Relaxed structures: HfTi3O8

Shear strain was applied to HfTi3O8 between [001] and [010]. The strain is the decrease of the right angle between them, in hundredths of a radian. Indices refer to the conventional cell of the ordered crystal (Cm). Only the atoms relaxed in the strained cells.

HfTi3O8 (Cm), +1.2% shear strain between [001] and [010], relaxed in PBEsol:
12
Lattice="-1.7867 -1.9078 -5.9436 -1.7639 1.8865 -5.9436 6.6365 0.0398 0" pbc="T T T"
O 0.813 -0.01 -11.246
Ti -1.258 0.006 -10.722
O -3.007 0.001 -10.371
Hf 1.879 0.004 -9.544
O -0.317 0.003 -8.757
O 2.455 0.006 -7.499
O 0.738 0.014 -4.289
O 3.363 0.016 -3.029
Ti 1.141 0.01 -2.327
O -0.487 -0.012 -1.656
Ti 4.326 0.009 -1.172
O 2.231 0.024 -0.713

HfTi3O8 (Cm), +2.4% shear strain between [001] and [010], relaxed in PBEsol:
12
Lattice="-1.798 -1.9184 -5.9436 -1.7525 1.8758 -5.9436 6.6365 0.0796 0" pbc="T T T"
O 0.813 -0.02 -11.246
Ti -1.258 0.012 -10.722
O -3.007 0.003 -10.371
Hf 1.88 0.009 -9.544
O -0.316 0.006 -8.757
O 2.455 0.011 -7.499
O 0.738 0.028 -4.288
O 3.363 0.031 -3.029
Ti 1.141 0.02 -2.327
O -0.486 -0.023 -1.656
Ti 4.326 0.019 -1.172
O 2.231 0.048 -0.712

HfTi3O8 (Cm), +3.6% shear strain between [001] and [010], relaxed in PBEsol:
12
Lattice="-1.8094 -1.9291 -5.9436 -1.7411 1.8652 -5.9436 6.6365 0.1194 0" pbc="T T T"
O 0.813 -0.029 -11.246
Ti -1.258 0.018 -10.721
O -3.007 0.004 -10.371
Hf 1.88 0.014 -9.545
O -0.315 0.009 -8.758
O 2.455 0.017 -7.5
O 0.738 0.041 -4.288
O 3.363 0.047 -3.028
Ti 1.141 0.029 -2.326
O -0.486 -0.035 -1.656
Ti 4.326 0.028 -1.172
O 2.231 0.071 -0.712
